Relaxed structures: SrAg2Zn

One point defect at a time was put into SrAg2Zn: Zn vacancy; Ag interstitial; H interstitial. The perfect cell has 32 atoms. Its lattice was held, and the atoms relaxed.

SrAg2Zn (R3m), relaxed in r2SCAN+D3(BJ):
{"group": "R3m", "cell": {"a": 4.556, "c": 15.808}, "sites": [["Ag", "3a", 0, 0, 0.5195], ["Ag", "3a", 0, 0, 0.7994], ["Sr", "3a", 0, 0, 0.0006], ["Zn", "3a", 0, 0, 0.2005]]}

A neutral Zn vacancy in SrAg2Zn (R3m), 32-atom cell, relaxed in r2SCAN:
{"group": "R3m", "cell": {"a": 9.163, "c": 32.174}, "sites": [["Ag", "3a", 0, 0, 0.2567], ["Ag", "3a", 0, 0, 0.3988], ["Ag", "3a", 0, 0, 0.7679], ["Ag", "3a", 0, 0, 0.9029], ["Ag", "9b", 0.0009, 0.5005, 0.2611], ["Ag", "9b", 0.0041, 0.502, 0.7557], ["Ag", "9b", 0.0115, 0.5058, 0.4001], ["Ag", "9b", 0.1676, 0.3351, 0.2331], ["Sr", "3a", 0, 0, 0.0073], ["Sr", "3a", 0, 0, 0.4998], ["Sr", "9b", 0.0017, 0.5008, 0.9995], ["Sr", "9b", 0.1674, 0.3347, 0.8332], ["Zn", "3a", 0, 0, 0.5995], ["Zn", "9b", 0.0016, 0.5008, 0.5998], ["Zn", "9b", 0.002, 0.501, 0.1001]]}

A neutral Zn vacancy in SrAg2Zn (R3m), 32-atom cell, relaxed in PBEsol:
{"group": "R3m", "cell": {"a": 9.088, "c": 31.577}, "sites": [["Ag", "3a", 0, 0, 0.2565], ["Ag", "3a", 0, 0, 0.3993], ["Ag", "3a", 0, 0, 0.7697], ["Ag", "3a", 0, 0, 0.9022], ["Ag", "9b", 0.0005, 0.5002, 0.2612], ["Ag", "9b", 0.0057, 0.5029, 0.7549], ["Ag", "9b", 0.0143, 0.5071, 0.3998], ["Ag", "9b", 0.1678, 0.3357, 0.2331], ["Sr", "3a", 0, 0, 0.0075], ["Sr", "3a", 0, 0, 0.5001], ["Sr", "9b", 0.0027, 0.5013, 0.9997], ["Sr", "9b", 0.1688, 0.3376, 0.8332], ["Zn", "3a", 0, 0, 0.5997], ["Zn", "9b", 0.0014, 0.5007, 0.5998], ["Zn", "9b", 0.0024, 0.5012, 0.1001]]}

A neutral Zn vacancy in SrAg2Zn (R3m), 32-atom cell, relaxed in r2SCAN+D3(BJ):
{"group": "R3m", "cell": {"a": 9.111, "c": 31.617}, "sites": [["Ag", "3a", 0, 0, 0.2568], ["Ag", "3a", 0, 0, 0.3984], ["Ag", "3a", 0, 0, 0.7682], ["Ag", "3a", 0, 0, 0.9015], ["Ag", "9b", 0.0006, 0.5003, 0.2613], ["Ag", "9b", 0.0052, 0.5026, 0.756], ["Ag", "9b", 0.0118, 0.5059, 0.3993], ["Ag", "9b", 0.1677, 0.3354, 0.2324], ["Sr", "3a", 0, 0, 0.0071], ["Sr", "3a", 0, 0, 0.4999], ["Sr", "9b", 0.002, 0.501, 0.9997], ["Sr", "9b", 0.1685, 0.3369, 0.8331], ["Zn", "3a", 0, 0, 0.6002], ["Zn", "9b", 0.0017, 0.5009, 0.6004], ["Zn", "9b", 0.0022, 0.5011, 0.1007]]}

A neutral Ag interstitial in SrAg2Zn (R3m), 32-atom cell, relaxed in r2SCAN:
{"group": "R3m", "cell": {"a": 9.163, "c": 32.174}, "sites": [["Ag", "3a", 0, 0, 0.1936], ["Ag", "3a", 0, 0, 0.2795], ["Ag", "3a", 0, 0, 0.3955], ["Ag", "3a", 0, 0, 0.7529], ["Ag", "3a", 0, 0, 0.9042], ["Ag", "9b", 0.0038, 0.5019, 0.2568], ["Ag", "9b", 0.0115, 0.5058, 0.8993], ["Ag", "9b", 0.167, 0.334, 0.0908], ["Ag", "9b", 0.1684, 0.3368, 0.7334], ["Sr", "3a", 0, 0, 0.0044], ["Sr", "3a", 0, 0, 0.4976], ["Sr", "9b", 0.0322, 0.5161, 0.4982], ["Sr", "9b", 0.1724, 0.3448, 0.3329], ["Zn", "3a", 0, 0, 0.1089], ["Zn", "3a", 0, 0, 0.5969], ["Zn", "9b", 0.0002, 0.5001, 0.5994], ["Zn", "9b", 0.0022, 0.5011, 0.0979]]}

A neutral Ag interstitial in SrAg2Zn (R3m), 32-atom cell, relaxed in PBEsol:
{"group": "R3m", "cell": {"a": 9.088, "c": 31.577}, "sites": [["Ag", "3a", 0, 0, 0.2524], ["Ag", "3a", 0, 0, 0.4043], ["Ag", "3a", 0, 0, 0.6942], ["Ag", "3a", 0, 0, 0.7814], ["Ag", "3a", 0, 0, 0.8936], ["Ag", "9b", 0.0037, 0.5018, 0.7567], ["Ag", "9b", 0.0118, 0.5059, 0.3992], ["Ag", "9b", 0.1675, 0.3349, 0.5914], ["Ag", "9b", 0.1689, 0.3379, 0.2334], ["Sr", "3a", 0, 0, 0.5043], ["Sr", "3a", 0, 0, 0.9972], ["Sr", "9b", 0.0327, 0.5164, 0.9984], ["Sr", "9b", 0.1738, 0.3477, 0.833], ["Zn", "3a", 0, 0, 0.0964], ["Zn", "3a", 0, 0, 0.6087], ["Zn", "9b", 0.0021, 0.5011, 0.5977], ["Zn", "9b", 0.1672, 0.3345, 0.4327]]}

A neutral Ag interstitial in SrAg2Zn (R3m), 32-atom cell, relaxed in r2SCAN+D3(BJ):
{"group": "R3m", "cell": {"a": 9.111, "c": 31.617}, "sites": [["Ag", "3a", 0, 0, 0.2523], ["Ag", "3a", 0, 0, 0.4037], ["Ag", "3a", 0, 0, 0.6945], ["Ag", "3a", 0, 0, 0.7823], ["Ag", "3a", 0, 0, 0.8922], ["Ag", "9b", 0.0033, 0.5017, 0.757], ["Ag", "9b", 0.0105, 0.5053, 0.3987], ["Ag", "9b", 0.1678, 0.3355, 0.591], ["Ag", "9b", 0.169, 0.3381, 0.2329], ["Sr", "3a", 0, 0, 0.5041], ["Sr", "3a", 0, 0, 0.997], ["Sr", "9b", 0.0326, 0.5163, 0.9984], ["Sr", "9b", 0.1744, 0.3488, 0.833], ["Zn", "3a", 0, 0, 0.0968], ["Zn", "3a", 0, 0, 0.609], ["Zn", "9b", 0.0021, 0.501, 0.5984], ["Zn", "9b", 0.1672, 0.3344, 0.4334]]}

A neutral H interstitial in SrAg2Zn (R3m), 32-atom cell, relaxed in r2SCAN:
{"group": "R3m", "cell": {"a": 9.163, "c": 32.174}, "sites": [["Ag", "3a", 0, 0, 0.2624], ["Ag", "3a", 0, 0, 0.3997], ["Ag", "3a", 0, 0, 0.7636], ["Ag", "3a", 0, 0, 0.901], ["Ag", "9b", 0.0031, 0.5015, 0.4018], ["Ag", "9b", 0.1674, 0.3348, 0.2356], ["Ag", "9b", 0.1674, 0.3348, 0.5942], ["Ag", "9b", 0.1677, 0.3355, 0.0886], ["H", "3a", 0, 0, 0.1562], ["Sr", "3a", 0, 0, 0.0034], ["Sr", "3a", 0, 0, 0.5], ["Sr", "9b", 0.1673, 0.3346, 0.3345], ["Sr", "9b", 0.1736, 0.3473, 0.8345], ["Zn", "3a", 0, 0, 0.1019], ["Zn", "3a", 0, 0, 0.5999], ["Zn", "9b", 0.0002, 0.5001, 0.6009], ["Zn", "9b", 0.1671, 0.3343, 0.4338]]}

A neutral H interstitial in SrAg2Zn (R3m), 32-atom cell, relaxed in PBEsol:
{"group": "R3m", "cell": {"a": 9.088, "c": 31.577}, "sites": [["Ag", "3a", 0, 0, 0.2651], ["Ag", "3a", 0, 0, 0.4005], ["Ag", "3a", 0, 0, 0.7611], ["Ag", "3a", 0, 0, 0.8997], ["Ag", "9b", 0.0044, 0.5022, 0.9016], ["Ag", "9b", 0.1673, 0.3346, 0.5883], ["Ag", "9b", 0.1675, 0.3349, 0.0943], ["Ag", "9b", 0.1677, 0.3354, 0.7354], ["H", "3a", 0, 0, 0.6576], ["Sr", "3a", 0, 0, 0.0001], ["Sr", "3a", 0, 0, 0.5033], ["Sr", "9b", 0.1669, 0.3338, 0.8345], ["Sr", "9b", 0.1736, 0.3472, 0.3346], ["Zn", "3a", 0, 0, 0.1], ["Zn", "3a", 0, 0, 0.6023], ["Zn", "9b", 0.0001, 0.5, 0.1009], ["Zn", "9b", 0.1668, 0.3337, 0.9339]]}

A neutral H interstitial in SrAg2Zn (R3m), 32-atom cell, relaxed in r2SCAN+D3(BJ):
{"group": "R3m", "cell": {"a": 9.111, "c": 31.617}, "sites": [["Ag", "3a", 0, 0, 0.2645], ["Ag", "3a", 0, 0, 0.3996], ["Ag", "3a", 0, 0, 0.7626], ["Ag", "3a", 0, 0, 0.8987], ["Ag", "9b", 0.0035, 0.5017, 0.901], ["Ag", "9b", 0.1674, 0.3348, 0.7349], ["Ag", "9b", 0.1676, 0.3352, 0.0942], ["Ag", "9b", 0.1677, 0.3355, 0.5887], ["H", "3a", 0, 0, 0.6572], ["Sr", "3a", 0, 0, 0.503], ["Sr", "3a", 0, 0, 0.9999], ["Sr", "9b", 0.1676, 0.3351, 0.8345], ["Sr", "9b", 0.1733, 0.3467, 0.3346], ["Zn", "3a", 0, 0, 0.1004], ["Zn", "3a", 0, 0, 0.6022], ["Zn", "9b", 0.0002, 0.5001, 0.1015], ["Zn", "9b", 0.1671, 0.3343, 0.9345]]}
